Relaxed structures: InGaAlSb3

A uniaxial stress strained InGaAlSb3 along [1-100]. Positive strain is tensile. Indices refer to the conventional cell of the ordered crystal (P3m1). The atoms and the rest of the lattice relaxed, so that the only stress is the imposed one.

InGaAlSb3 (P3m1), -2% uniaxial strain along [1-100], relaxed in PBEsol (Quantum ESPRESSO):
{"group": "Cm", "cell": {"a": 7.519, "b": 4.465, "c": 10.892, "beta": 90.49}, "sites": [["Al", "2a", 0.0012, 0, 0.0062], ["Ga", "2a", 0.1677, 0.5, 0.3283], ["In", "2a", 0.335, 0, 0.6631], ["Sb", "2a", 0.1655, 0.5, 0.0845], ["Sb", "2a", 0.3322, 0, 0.4053], ["Sb", "2a", 0.4983, 0.5, 0.7626]]}

InGaAlSb3 (P3m1), -1% uniaxial strain along [1-100], relaxed in PBEsol (Quantum ESPRESSO):
{"group": "Cm", "cell": {"a": 7.596, "b": 4.449, "c": 10.873, "beta": 90.23}, "sites": [["Al", "2a", 0.0006, 0, 0.0064], ["Ga", "2a", 0.1671, 0.5, 0.3285], ["In", "2a", 0.3346, 0, 0.6635], ["Sb", "2a", 0.166, 0.5, 0.0841], ["Sb", "2a", 0.3326, 0, 0.4052], ["Sb", "2a", 0.4992, 0.5, 0.7623]]}

InGaAlSb3 (P3m1), +1% uniaxial strain along [1-100], relaxed in PBEsol (Quantum ESPRESSO):
{"group": "Cm", "cell": {"a": 7.749, "b": 4.41, "c": 10.839, "beta": 90.21}, "sites": [["Al", "2a", 0.0006, 0, 0.0067], ["Ga", "2a", 0.3336, 0, 0.3289], ["In", "2a", 0.1679, 0.5, 0.6642], ["Sb", "2a", 0.1658, 0.5, 0.4049], ["Sb", "2a", 0.3327, 0, 0.0836], ["Sb", "2a", 0.4993, 0.5, 0.7618]]}

InGaAlSb3 (P3m1), +2% uniaxial strain along [1-100], relaxed in PBEsol (Quantum ESPRESSO):
{"group": "Cm", "cell": {"a": 7.826, "b": 4.397, "c": 10.817, "beta": 90.44}, "sites": [["Al", "2a", 0.0012, 0, 0.0069], ["Ga", "2a", 0.3341, 0, 0.3292], ["In", "2a", 0.1683, 0.5, 0.6646], ["Sb", "2a", 0.1655, 0.5, 0.4047], ["Sb", "2a", 0.3324, 0, 0.0833], ["Sb", "2a", 0.4985, 0.5, 0.7614]]}

InGaAlSb3 (P3m1), +2% uniaxial strain along [1-100], other dimensions held, relaxed in PBEsol (Quantum ESPRESSO):
{"group": "Cm", "cell": {"a": 7.826, "b": 4.43, "c": 10.856, "beta": 90.0}, "sites": [["Al", "2a", 0.0012, 0, 0.9932], ["Ga", "2a", 0.3339, 0, 0.6709], ["In", "2a", 0.1682, 0.5, 0.3353], ["Sb", "2a", 0.1655, 0.5, 0.5951], ["Sb", "2a", 0.3327, 0, 0.9167], ["Sb", "2a", 0.4986, 0.5, 0.2387]]}
